Crystal record: Ti8In2C3N3 (P-3m1)

The starting structure is a calculated one from the Open Quantum Materials Database.

Method
Structure relaxed by r2SCAN in our DFT code. Relaxed separately: PBEsol (our DFT code), the machine-learned potential PET-OMAD-S and the hybrid HSE06 (our DFT code).

Computing times, on virtual CPUs of a shared AMD EPYC server
Method | k-points | One run
r2SCAN (our DFT code) | 12×12×1 | 29 s on 1 CPU
r2SCAN (VASP) | 12×12×1 | not given
PBEsol (our DFT code) | 12×12×1 | 19 s on 1 CPU
v2-sregTM (VASP) | 12×12×1 | not given
r2SCAN+D3(BJ)-ATM (our DFT code) | 12×12×1 | 22 s on 1 CPU
HSE06 (our DFT code) | 11×11×1 | 56 s on 4 CPUs
PET-OMAD-S | n/a | under 1 s on 1 CPU
One run is the wall time to compute the 16-atom cell from scratch, at fixed geometry with those k-points, plus any analysis of its bands, orbitals and charges, which differs between methods.

The formation energy's elemental references include diamond-cubic C. HSE06 tends to make a metal's bands too wide and its moments too large, so a GGA is often nearer to measurement. The density of states is a broadened average over interpolated bands, and can be 20% or more from the value at the Fermi level itself. The k-mesh alone can make changes of about 3% in the density of states, so its trend here is hardly resolved.

Structure
The crystal is trigonal (P-3m1). Its primitive cell in fractional coordinates:
a, b, c = 3.073, 3.073, 23.858 Å; α, β, γ = 90°, 90°, 120°
C 0 0 0
C 0.3333 0.6667 0.8931
C 0.6667 0.3333 0.1069
N 0 0 0.5
N 0.3333 0.6667 0.6017
N 0.6667 0.3333 0.3983
Ti 0 0 0.1504
Ti 0 0 0.8496
Ti 0 0 0.3533
Ti 0 0 0.6467
Ti 0.3333 0.6667 0.05
Ti 0.6667 0.3333 0.95
Ti 0.3333 0.6667 0.4485
Ti 0.6667 0.3333 0.5515
In 0.3333 0.6667 0.2527
In 0.6667 0.3333 0.7473

Properties
Property | r2SCAN | PBEsol | PET-OMAD-S | HSE06
Formation energy (eV/atom) | −1.273 | −1.221 | −1.235 | −1.228
Bulk modulus (GPa) | n/a | 190 | 172 | 197
Density of states within 0.4 eV of E_F (states/eV per atom) | 0.33 | 0.34 | n/a | 0.26
Shear modulus (GPa) | n/a | 137 | 111 | 145

The tight-binding model GFN1-xTB has no result, as it failed a test of convergence.

Stability
At 0 K, PBEsol finds no imaginary vibration at the zone centre.